Relaxed structures from a DFT study of O on Ge's site in Ge (Fd-3m)

They can include metastable forms and reference structures, such as a clean host or a free molecule. Learned potentials proposed many of the starting structures, and made any amorphous part.

A periodic cell (Ge53O), relaxed in DD-RSH-CAM:
54
Lattice="8.5147 -8.5147 0 8.5147 0 8.5147 0 -8.5147 8.5147" pbc="T T T"
Ge 7.899 -6.471 2.163
Ge 4.973 -3.546 2.183
Ge 2.044 -0.62 2.166
Ge 9.242 -10.639 3.598
Ge 6.393 -7.785 3.6
Ge 3.537 -4.979 3.57
Ge 7.792 -9.237 5.008
Ge 4.934 -6.373 5.025
Ge 10.662 -6.369 5.013
Ge 2.145 -3.579 5.022
Ge 7.789 -3.516 5.026
Ge 4.999 -0.726 5.025
Ge 9.164 -13.517 6.381
Ge 6.361 -10.664 6.407
Ge 12.077 -10.658 6.432
Ge 3.503 -7.864 6.384
Ge 9.225 -7.803 6.408
Ge 6.37 -4.953 6.432
Ge 7.783 -12.079 7.813
Ge 4.946 -9.244 7.815
Ge 10.646 -9.224 7.817
Ge 1.887 -6.619 7.768
Ge 7.803 -6.383 7.818
Ge 13.507 -6.364 7.816
Ge 10.67 -3.527 7.818
Ge 8.04 -0.476 7.758
Ge 4.963 -3.552 7.881
O 9.206 -16.308 8.577
Ge 11.921 -13.622 9.205
Ge 9.222 -10.66 9.223
Ge 15.036 -10.507 9.196
Ge 6.368 -7.808 9.226
Ge 12.082 -7.8 9.223
Ge 9.23 -4.949 9.224
Ge 6.442 -13.531 9.274
Ge 3.499 -10.591 9.277
Ge 10.614 -12.105 10.635
Ge 7.8 -9.231 10.621
Ge 13.529 -9.192 10.634
Ge 4.922 -6.416 10.637
Ge 10.654 -6.377 10.621
Ge 7.836 -3.501 10.63
Ge 14.872 -13.448 11.988
Ge 12.096 -10.67 11.989
Ge 9.225 -7.803 12.029
Ge 12.06 -16.337 12.119
Ge 9.211 -13.487 12.118
Ge 6.404 -10.627 12.087
Ge 10.671 -9.252 13.384
Ge 7.779 -6.356 13.384
Ge 13.483 -12.06 13.454
Ge 14.941 -16.26 14.892
Ge 12.094 -13.456 14.926
Ge 9.289 -10.609 14.898

A periodic cell (Ge53O, charge -1, net moment 1 μB), relaxed in DD-RSH-CAM:
54
Lattice="8.5147 -8.5147 0 8.5147 0 8.5147 0 -8.5147 8.5147" pbc="T T T"
O 8.229 -7.878 0.873
Ge 2.084 -0.455 1.891
Ge 7.625 -6.573 1.984
Ge 4.992 -3.527 2.187
Ge 9.347 -10.51 3.465
Ge 6.32 -7.843 3.616
Ge 3.552 -4.945 3.596
Ge 7.852 -9.223 4.945
Ge 10.647 -6.395 4.92
Ge 4.966 -6.361 5.02
Ge 2.102 -3.54 4.993
Ge 7.877 -3.519 5.016
Ge 4.996 -0.712 5.009
Ge 6.453 -10.648 6.384
Ge 12.059 -10.639 6.412
Ge 9.227 -7.775 6.397
Ge 6.406 -4.926 6.413
Ge 9.317 -13.559 6.52
Ge 3.579 -7.773 6.481
Ge 7.845 -12.078 7.815
Ge 5.037 -9.236 7.807
Ge 10.631 -9.213 7.815
Ge 7.822 -6.352 7.828
Ge 13.387 -6.337 7.792
Ge 4.957 -3.546 7.834
Ge 10.66 -3.474 7.855
Ge 2.057 -6.622 8.059
Ge 7.687 -0.495 8.061
Ge 6.336 -13.459 9.194
Ge 12.056 -13.522 9.226
Ge 3.589 -10.585 9.282
Ge 9.228 -10.639 9.262
Ge 14.84 -10.645 9.296
Ge 6.411 -7.782 9.258
Ge 12.035 -7.791 9.261
Ge 9.229 -4.917 9.259
Ge 10.631 -12.102 10.649
Ge 7.829 -9.198 10.678
Ge 13.399 -9.246 10.705
Ge 5.004 -6.352 10.682
Ge 10.635 -6.354 10.678
Ge 7.836 -3.478 10.689
Ge 12.084 -16.35 12.047
Ge 9.159 -13.594 11.967
Ge 14.94 -13.44 12.099
Ge 11.99 -10.674 12.13
Ge 6.434 -10.633 12.119
Ge 9.234 -7.779 12.128
Ge 13.49 -12.047 13.508
Ge 7.831 -6.336 13.54
Ge 10.658 -9.182 13.56
Ge 14.871 -16.247 14.942
Ge 11.988 -13.434 14.885
Ge 9.205 -10.478 15.08

A periodic cell (Ge53O, charge -2), relaxed in DD-RSH-CAM:
54
Lattice="8.5147 -8.5147 0 8.5147 0 8.5147 0 -8.5147 8.5147" pbc="T T T"
O 9.426 -7.604 2.014
Ge 4.983 -3.531 2.072
Ge 7.999 -6.548 2.302
Ge 1.967 -0.517 2.304
Ge 3.565 -4.951 3.506
Ge 9.161 -10.681 3.556
Ge 6.35 -7.869 3.555
Ge 4.956 -6.383 4.937
Ge 2.133 -3.562 4.94
Ge 7.766 -9.264 4.994
Ge 10.69 -6.338 4.999
Ge 7.811 -3.486 4.996
Ge 5.026 -0.702 4.993
Ge 9.276 -13.547 6.375
Ge 6.347 -10.685 6.409
Ge 12.08 -10.66 6.366
Ge 3.482 -7.754 6.368
Ge 9.228 -7.801 6.361
Ge 6.369 -4.951 6.365
Ge 7.829 -12.109 7.762
Ge 4.92 -9.202 7.757
Ge 10.655 -9.227 7.772
Ge 7.802 -6.376 7.772
Ge 13.546 -6.386 7.778
Ge 4.94 -3.576 7.83
Ge 10.639 -3.481 7.782
Ge 1.768 -6.752 7.899
Ge 8.18 -0.325 7.962
Ge 11.905 -13.64 9.029
Ge 15.026 -10.516 8.988
Ge 9.226 -10.659 9.197
Ge 6.368 -7.805 9.196
Ge 12.09 -7.798 9.196
Ge 9.228 -4.94 9.197
Ge 6.512 -13.578 9.261
Ge 3.451 -10.516 9.261
Ge 13.534 -9.269 10.54
Ge 7.759 -3.493 10.539
Ge 10.665 -12.121 10.555
Ge 7.811 -9.218 10.603
Ge 4.909 -6.366 10.557
Ge 10.648 -6.381 10.599
Ge 14.885 -13.471 11.967
Ge 12.073 -10.659 11.967
Ge 6.391 -10.637 12.047
Ge 9.23 -7.798 12.04
Ge 12.13 -16.276 12.124
Ge 9.268 -13.414 12.123
Ge 13.48 -12.064 13.412
Ge 10.677 -9.246 13.415
Ge 7.786 -6.35 13.415
Ge 15.008 -16.34 14.926
Ge 12.105 -13.435 14.938
Ge 9.201 -10.532 14.934

A periodic cell (Ge53O, charge -3, net moment 1 μB), relaxed in DD-RSH-CAM:
54
Lattice="8.5147 -8.5147 0 8.5147 0 8.5147 0 -8.5147 8.5147" pbc="T T T"
O 9.437 -7.596 1.967
Ge 4.984 -3.526 2.042
Ge 7.999 -6.534 2.211
Ge 1.979 -0.521 2.215
Ge 9.2 -10.661 3.545
Ge 6.371 -7.826 3.542
Ge 3.577 -4.937 3.51
Ge 4.953 -6.389 4.945
Ge 2.126 -3.563 4.949
Ge 7.774 -9.254 4.971
Ge 10.68 -6.35 4.982
Ge 7.818 -3.481 5.012
Ge 5.032 -0.696 5.012
Ge 9.277 -13.549 6.383
Ge 6.354 -10.674 6.397
Ge 12.084 -10.668 6.38
Ge 3.477 -7.75 6.377
Ge 9.226 -7.804 6.367
Ge 6.361 -4.947 6.378
Ge 7.815 -12.115 7.758
Ge 4.911 -9.212 7.754
Ge 10.654 -9.23 7.782
Ge 7.799 -6.377 7.781
Ge 13.554 -6.376 7.775
Ge 10.65 -3.476 7.778
Ge 1.745 -6.769 7.913
Ge 4.933 -3.583 7.865
Ge 8.209 -0.304 7.992
Ge 11.885 -13.659 9.04
Ge 15.039 -10.505 8.989
Ge 9.217 -10.668 9.2
Ge 6.359 -7.813 9.199
Ge 12.097 -7.793 9.196
Ge 9.234 -4.934 9.197
Ge 6.508 -13.576 9.287
Ge 3.451 -10.518 9.285
Ge 13.549 -9.254 10.549
Ge 7.773 -3.482 10.549
Ge 10.647 -12.134 10.57
Ge 7.802 -9.226 10.612
Ge 4.894 -6.385 10.572
Ge 10.656 -6.373 10.605
Ge 14.885 -13.472 11.957
Ge 12.074 -10.657 11.956
Ge 9.231 -7.798 12.04
Ge 12.112 -16.321 12.122
Ge 9.226 -13.432 12.122
Ge 6.379 -10.648 12.057
Ge 13.48 -12.063 13.408
Ge 10.678 -9.248 13.417
Ge 7.783 -6.35 13.418
Ge 15.019 -16.343 14.946
Ge 12.098 -13.445 14.925
Ge 9.2 -10.525 14.949

A periodic cell (Ge53O, charge -4), relaxed in DD-RSH-CAM:
54
Lattice="8.5147 -8.5147 0 8.5147 0 8.5147 0 -8.5147 8.5147" pbc="T T T"
Ge 1.721 -0.206 1.637
O 8.724 -7.776 2.099
Ge 5.09 -3.699 2.065
Ge 7.732 -6.362 2.391
Ge 9.394 -10.468 3.372
Ge 3.568 -4.969 3.569
Ge 6.221 -7.773 3.704
Ge 7.818 -9.239 4.882
Ge 10.68 -6.384 4.904
Ge 2.096 -3.506 4.892
Ge 4.922 -0.69 4.865
Ge 7.829 -3.473 5.046
Ge 4.811 -6.41 5.138
Ge 12.095 -10.664 6.35
Ge 9.211 -7.785 6.338
Ge 9.33 -13.556 6.394
Ge 6.404 -10.634 6.358
Ge 6.363 -4.941 6.417
Ge 3.423 -7.866 6.538
Ge 7.853 -12.099 7.716
Ge 10.65 -9.222 7.742
Ge 13.528 -6.437 7.701
Ge 4.91 -9.345 7.84
Ge 7.807 -6.383 7.805
Ge 10.757 -3.489 7.816
Ge 4.987 -3.499 7.88
Ge 8.18 -0.344 7.923
Ge 1.744 -6.8 8.032
Ge 11.957 -13.618 9.034
Ge 15.081 -10.474 9.072
Ge 6.523 -13.627 9.163
Ge 9.231 -10.655 9.192
Ge 6.346 -7.824 9.197
Ge 12.081 -7.798 9.189
Ge 9.255 -4.921 9.188
Ge 3.513 -10.631 9.495
Ge 10.68 -12.109 10.557
Ge 7.802 -9.229 10.615
Ge 13.551 -9.202 10.583
Ge 4.912 -6.373 10.592
Ge 10.654 -6.375 10.615
Ge 7.863 -3.438 10.592
Ge 11.939 -16.403 11.895
Ge 14.939 -13.459 11.934
Ge 6.385 -10.682 12.046
Ge 12.099 -10.651 11.979
Ge 9.241 -13.374 12.124
Ge 9.234 -7.808 12.055
Ge 13.526 -12.07 13.406
Ge 10.675 -9.264 13.442
Ge 7.798 -6.342 13.435
Ge 14.966 -16.407 14.843
Ge 12.09 -13.473 14.864
Ge 9.244 -10.581 14.985

A periodic cell (Ge53O, charge -1, net moment 1 μB), relaxed in HSE06:
54
Lattice="8.5147 -8.5147 0 8.5147 0 8.5147 0 -8.5147 8.5147" pbc="T T T"
Ge 7.936 -6.553 2.114
Ge 4.956 -3.584 2.134
Ge 1.953 -0.567 2.061
Ge 9.25 -10.608 3.568
Ge 6.381 -7.765 3.594
Ge 3.519 -4.982 3.564
Ge 7.765 -9.245 4.987
Ge 4.912 -6.398 5.005
Ge 10.618 -6.396 5.002
Ge 2.103 -3.563 4.976
Ge 7.764 -3.546 5.015
Ge 4.928 -0.737 4.984
Ge 9.144 -13.496 6.33
Ge 6.351 -10.673 6.404
Ge 12.039 -10.675 6.425
Ge 3.501 -7.886 6.363
Ge 9.191 -7.824 6.424
Ge 6.333 -4.971 6.433
Ge 7.963 -0.52 7.647
Ge 1.884 -6.593 7.663
Ge 7.747 -12.116 7.81
Ge 4.906 -9.284 7.816
Ge 10.615 -9.248 7.83
Ge 7.764 -6.398 7.828
Ge 13.489 -6.382 7.811
Ge 10.657 -3.541 7.819
Ge 4.92 -3.569 7.869
O 0.574 -7.733 8.287
Ge 11.88 -13.647 9.214
Ge 9.185 -10.692 9.23
Ge 15.007 -10.522 9.196
Ge 6.32 -7.826 9.228
Ge 12.063 -7.817 9.229
Ge 9.195 -4.95 9.227
Ge 6.436 -13.578 9.295
Ge 3.47 -10.613 9.312
Ge 7.753 -9.257 10.621
Ge 13.513 -9.204 10.644
Ge 10.623 -6.388 10.618
Ge 7.809 -3.496 10.642
Ge 10.566 -12.143 10.651
Ge 4.867 -6.445 10.652
Ge 14.84 -13.464 11.978
Ge 12.065 -10.692 11.98
Ge 9.192 -7.824 12.022
Ge 11.982 -16.391 12.098
Ge 9.139 -13.526 12.122
Ge 6.354 -10.665 12.086
Ge 10.644 -9.274 13.38
Ge 7.74 -6.369 13.375
Ge 13.453 -12.077 13.457
Ge 14.868 -16.291 14.838
Ge 12.056 -13.49 14.921
Ge 9.263 -10.652 14.876
